Relaxed structures: W4S3Se5

One point defect at a time was put into W4S3Se5: W vacancy (site 2 of 4); S-on-W antisite (site 2 of 4). The perfect cell has 24 atoms. Its lattice was held, and the atoms relaxed.

W4S3Se5 (Pm), relaxed in PBE+D3(BJ) (VASP):
{"group": "Pm", "cell": {"a": 5.596, "b": 3.232, "c": 12.553, "beta": 90.01}, "sites": [["S", "1a", 0.3331, 0, 0.6267], ["S", "1a", 0.667, 0, 0.1214], ["S", "1b", 0.1664, 0.5, 0.1213], ["Se", "1a", 0.3327, 0, 0.8867], ["Se", "1a", 0.666, 0, 0.3801], ["Se", "1b", 0.1677, 0.5, 0.3804], ["Se", "1b", 0.8333, 0.5, 0.6137], ["Se", "1b", 0.8338, 0.5, 0.8843], ["W", "1a", 0.3332, 0, 0.2434], ["W", "1a", 0.6634, 0, 0.7492], ["W", "1b", 0.1697, 0.5, 0.7491], ["W", "1b", 0.8336, 0.5, 0.2437]]}

A neutral W vacancy (site 2 of 4) in W4S3Se5 (Pm), 24-atom cell, relaxed in PBE+D3(BJ) (VASP):
23
Lattice="-5.5958 3.2317 0.0005 5.5958 3.2317 -0.0005 0.0014 3.2317 -12.553" pbc="T T T"
S -1.625 6.463 -11.174
S 3.863 6.463 -11.025
S 1.091 4.748 -10.882
S 1.091 8.179 -10.882
W 1.898 6.463 -9.612
W -0.909 4.956 -9.527
W -0.909 7.971 -9.527
Se -2.253 6.463 -8.018
Se -1.802 3.232 -7.87
Se 0.834 5.116 -7.701
Se 0.834 7.811 -7.701
Se 4.639 4.845 -4.839
Se -0.957 4.851 -4.838
S 1.839 3.232 -4.671
S 1.856 6.463 -4.66
W 0.931 1.615 -3.135
W -1.895 3.232 -3.127
W 3.688 3.232 -3.134
W 0.931 4.848 -3.135
Se -0.944 1.61 -1.438
Se -3.751 3.232 -1.405
Se 1.837 3.232 -1.398
Se -0.944 4.853 -1.438

A neutral S-on-W antisite (site 2 of 4) in W4S3Se5 (Pm), 24-atom cell, relaxed in PBE+D3(BJ) (VASP):
24
Lattice="-5.5958 3.2317 0.0005 5.5958 3.2317 -0.0005 0.0014 3.2317 -12.553" pbc="T T T"
S 0.975 4.919 -11.05
S 0.975 8.008 -11.05
S -1.838 6.463 -11.009
S 3.775 6.463 -11.027
S 1.072 3.232 -9.505
W -0.905 4.923 -9.5
W 1.918 6.463 -9.515
W -0.905 8.004 -9.5
Se -1.818 3.232 -7.802
Se -4.63 4.782 -7.762
Se 0.966 4.913 -7.763
Se -1.872 6.463 -7.794
Se -0.895 4.849 -4.849
Se 4.701 4.846 -4.849
S 1.902 3.232 -4.677
S 1.9 6.463 -4.681
W 0.984 1.616 -3.144
W -1.844 3.232 -3.144
W 3.753 3.232 -3.144
W 0.984 4.848 -3.144
Se -0.894 1.618 -1.444
Se -3.696 3.232 -1.419
Se 1.898 3.232 -1.418
Se -0.894 4.846 -1.444
